Computed properties of Ti3Co3SiGe2 (P-62c)

This crystal was built from TiCoSi (P-62m) by replacing 66.7% of the Si by Ge in an ordered pattern, then rearranging the Ge and Si atoms into a pattern of space group P-62c.

The DFT code relaxed the cell in PBE, with the DFT code's soft PAW datasets, plane waves to 420 eV, Gaussian smearing of 0.1 eV. That geometry also served for r2SCAN+rVV10. A copy was also relaxed with the machine-learned potential MACE-MPA-0.

Computing times, on virtual CPUs of a shared Intel Xeon (Granite Rapids) server
Method | k-points | One run
PBE | 6×6×4 | 94 s on 8 CPUs
r2SCAN+rVV10 | 6×6×4 | 3.9 min on 4 CPUs
MACE-MPA-0 | n/a | under 1 s on 1 CPU
One run is the wall time to compute the 18-atom cell from scratch, at fixed geometry with those k-points, plus any analysis of its bands, orbitals and charges, which differs between methods.

The spins were started parallel, and another order may lie lower.

data_Ti3Co3SiGe2
_symmetry_space_group_name_H-M 'P-62c'
_symmetry_Int_Tables_number 190
_cell_length_a 6.108
_cell_length_b 6.108
_cell_length_c 7.531
_cell_angle_alpha 90
_cell_angle_beta 90
_cell_angle_gamma 120
loop_
_atom_site_label
_atom_site_fract_x
_atom_site_fract_y
_atom_site_fract_z
Ge1 0.3333 0.6667 0.25
Si1 0.6667 0.3333 0.25
Ge2 0 0 0
Ti1 0 0.4368 0
Co1 0.2498 0.2411 0.25

Formation energy (eV/atom): PBE gives −0.654, MACE-MPA-0 gives −0.666
Spin moment per atom (μB): PBE gives 0.06, r2SCAN+rVV10 gives 0.18
Volume per atom (Å³): PBE gives 13.52, MACE-MPA-0 gives 13.54
Bulk modulus (GPa): MACE-MPA-0 gives 182

It has no band gap in PBE, and the states at the Fermi level are mainly Co d and Ti d.

At 0 K, MACE-MPA-0 finds it unstable, with imaginary vibration in a supercell of 72 atoms (down to 54i cm⁻¹). In PBE another ordering, of space group P-62m, lies 18 meV/atom lower.